Relaxed structures: Li4MgHg2Ge

One point defect at a time was put into Li4MgHg2Ge: Li vacancy (next to 3 Ge, 4 Hg, 4 Li and 3 Mg); Li-on-Hg antisite (14-fold site). The perfect cell has 32 atoms. Its lattice was held, and the atoms relaxed.

A neutral Li vacancy (next to 3 Ge, 4 Hg, 4 Li and 3 Mg) in Li4MgHg2Ge (R3m), 32-atom cell, relaxed in PBEsol:
{"group": "R3m", "cell": {"a": 9.119, "c": 22.849}, "sites": [["Ge", "3a", 0, 0, 0.2363], ["Ge", "9b", 0.1705, 0.3409, 0.5825], ["Hg", "3a", 0, 0, 0.1157], ["Hg", "3a", 0, 0, 0.627], ["Hg", "9b", 0.1687, 0.3375, 0.4625], ["Hg", "9b", 0.1708, 0.3416, 0.9621], ["Li", "3a", 0, 0, 0.3549], ["Li", "3a", 0, 0, 0.8773], ["Li", "3a", 0, 0, 0.9927], ["Li", "9b", 0.1695, 0.339, 0.3342], ["Li", "9b", 0.1722, 0.3444, 0.7032], ["Li", "9b", 0.1726, 0.3452, 0.8387], ["Li", "9b", 0.1851, 0.3702, 0.2118], ["Mg", "3a", 0, 0, 0.751], ["Mg", "9b", 0.1742, 0.3484, 0.0854]]}

A neutral Li-on-Hg antisite (14-fold site) in Li4MgHg2Ge (R3m), 32-atom cell, relaxed in PBEsol:
{"group": "R3m", "cell": {"a": 9.119, "c": 22.849}, "sites": [["Ge", "3a", 0, 0, 0.2418], ["Ge", "9b", 0.0055, 0.5027, 0.2471], ["Hg", "3a", 0, 0, 0.1219], ["Hg", "9b", 0.1669, 0.3339, 0.9623], ["Hg", "9b", 0.1691, 0.3382, 0.4598], ["Li", "3a", 0, 0, 0.3613], ["Li", "3a", 0, 0, 0.4998], ["Li", "3a", 0, 0, 0.6165], ["Li", "3a", 0, 0, 0.8815], ["Li", "3a", 0, 0, 0.9979], ["Li", "9b", 0.0004, 0.5002, 0.881], ["Li", "9b", 0.1673, 0.3347, 0.8387], ["Li", "9b", 0.1685, 0.3371, 0.3334], ["Li", "9b", 0.1713, 0.3426, 0.7018], ["Mg", "3a", 0, 0, 0.7498], ["Mg", "9b", 0.1693, 0.3387, 0.0858]]}
